Monoclinic LuGd3Mn2Ga6 from first principles

The starting structure is that of Lu2CoGa3 (P63/mmc), with the Lu on one of its sites replaced by Gd, and Co replaced by Mn.

VASP relaxed the atoms and the lattice in PBE+U, with PBE PAW potentials (Mn_pv, Ga_d, Gd, Lu_3), a 520 eV cutoff, Gaussian smearing of 0.1 eV, U = 6 eV on Gd f and 4×4×4 k-points along the computed cell's own vectors. The spins are collinear and spin–orbit coupling is left out, so no moment has an orbital part. An atom's moment is the part within a sphere round it, so the atoms' moments needn't add up to the cell's. In a test, such moments on V to Ni lay typically 0.2 to 0.4 μB from measured ordered moments. In a test, a search of spin orders like the one below ended with antiparallel spins for three in four known antiferromagnets, and with parallel ones for seven in eight ferromagnets.

Computing times, on virtual CPUs of a shared Intel Xeon server
Method | k-points | Work | Runs | Total CPU time
PBE+U (VASP) | 4×4×4 | 1 cell of 24 atoms, relaxed | 9 | 63 h
A total includes any relaxation, mostly from another method's geometry, and further runs for band edges, spin states, other properties or references, whose cells and meshes can differ.

The relaxed crystal lies within 0.1 Å of the higher symmetry P63/mmc. In a test of crystals so near a higher symmetry, about one in twenty had stopped over 1 meV per atom short of its minimum. The PBE+U formation energy is against the pure elements, each relaxed by the same method, and has no fitted corrections. In a test on known compounds, such values lay typically 0.05 eV per atom from measured enthalpies, and over 0.18 in one case of ten. It doesn't show whether the crystal is stable against other compounds.

The crystal is monoclinic (C2/m). Its 24-atom cell in fractional coordinates:
a, b, c = 8.964, 8.964, 6.95 Å; α, β, γ = 90.24°, 89.76°, 120.01°
Mn 0.6667 0.3333 0.5772
Mn 0.6667 0.3333 0.9176
Mn 0.3333 0.6667 0.4228
Mn 0.3333 0.6667 0.0824
Ga 0.3358 0.1681 0.5461
Ga 0.8325 0.6645 0.9538
Ga 0.8321 0.1679 0.954
Ga 0.8324 0.1676 0.5471
Ga 0.8319 0.6642 0.5461
Ga 0.6642 0.8319 0.4539
Ga 0.1681 0.3358 0.4539
Ga 0.1676 0.8324 0.4529
Ga 0.3355 0.1675 0.9538
Ga 0.1679 0.8321 0.046
Ga 0.6645 0.8325 0.0462
Ga 0.1675 0.3355 0.0462
Gd 0.0539 0.5271 0.7494
Gd 0.4729 0.9461 0.7494
Gd 0.4731 0.5269 0.7504
Gd 0.9461 0.4729 0.2506
Gd 0.5271 0.0539 0.2506
Gd 0.5269 0.4731 0.2496
Lu 0.0001 0.9999 0.7501
Lu 0.9999 0.0001 0.2499

Spin moments in μB, in the same order of atoms:
PBE+U: −2.78 2.81 2.79 −2.80 0.03 −0.04 −0.03 0.03 0.03 −0.03 −0.03 −0.03 −0.04 0.03 0.04 0.04 −6.94 −6.94 6.94 6.94 6.94 −6.94 0.01 −0.01

Net spin moment of the 24-atom cell: PBE+U gives 0.02 μB
Formation energy: PBE+U gives −0.454 eV/atom
Volume: PBE+U gives 20.15 Å³ per atom

In PBE+U the state given has antiparallel spins that cancel, and no gap or one of under 0.1 eV. Its spins started with sizes of 4 μB on Mn and 7 μB on Gd. The crystal was first relaxed from a start with the spin of Gd opposed to those of the 3d metals, and two other patterns of signs were then tried at that geometry. The lower lay 8 meV per atom of Gd or Mn below the first state, so it was relaxed in its turn and is the one given. The first had antiparallel spins that don't cancel, with a net moment of 39.90 μB for this cell. So small a difference leaves the true order open. The relaxation kept the symmetry of the atoms and their starting spins. Any distortions of under 0.02 Å were then averaged out. The crystal started in the space group P63/mmc and ended in C2/m. That change may belong to this one state at 0 K, and need not be seen in a sample.